Relaxed structures: Sn2GeSiO8

One point defect at a time was put into Sn2GeSiO8: O vacancy (site 2 of 4); Sn vacancy (site 1 of 2); Sn vacancy (site 2 of 2). The perfect cell has 24 atoms. Its lattice was held, and the atoms relaxed.

A neutral O vacancy (site 2 of 4) in Sn2GeSiO8 (Cmm2), 24-atom cell, relaxed in PBEsol (VASP):
23
Lattice="6.4075 0 0 0 -6.4224 0 -3.2037 3.2112 -6.0272" pbc="T T T"
O -0.05 -2.012 -5.966
Sn 0.051 0 -5.951
O -0.05 2.012 -5.966
O -3.08 -1.21 -5.943
O -3.08 1.21 -5.943
Sn 2.68 -3.211 -5.785
Ge -0.169 -3.211 -4.502
Ge 3.261 0 -4.52
O 1.303 0 -4.359
O -1.983 -3.211 -4.331
O -1.211 0 -4.331
O 3.166 -1.41 -3.154
O 3.166 1.41 -3.154
O 0.081 -4.524 -3.15
O 0.081 -1.898 -3.15
Si -0.011 0 -3.009
Si 3.453 -3.211 -2.929
O 5.12 0 -1.753
O 2.18 -3.211 -1.709
Sn 0.159 -3.211 -1.57
O 4.518 -3.211 -1.601
O 1.043 0 -1.646
Sn 3.046 0 -1.623

A neutral Sn vacancy (site 2 of 2) in Sn2GeSiO8 (Cmm2), 24-atom cell, spin-polarized, relaxed in PBEsol (VASP):
23
Lattice="6.4075 0 0 0 -6.4224 0 -3.2037 3.2112 -6.0272" pbc="T T T"
Sn 0 0 -6.009
O 0 -2.019 -5.899
O 3.204 -1.2 -5.863
O 3.204 1.2 -5.863
O 0 2.019 -5.899
Ge 3.204 0 -4.508
O -1.945 -3.211 -4.35
O 1.945 -3.211 -4.35
Ge 0 -3.211 -4.342
O -1.242 0 -4.33
O 1.242 0 -4.33
O 0 -4.628 -3.148
Si 3.204 -3.211 -3.092
O 0 -1.794 -3.148
O 3.204 -1.34 -3.116
O 3.204 1.34 -3.116
Si 0 0 -3.026
O 2.097 -3.211 -1.738
O 4.31 -3.211 -1.738
O 1.175 0 -1.696
O 5.232 0 -1.696
Sn 3.204 0 -1.546
Sn 0 0 -0.01
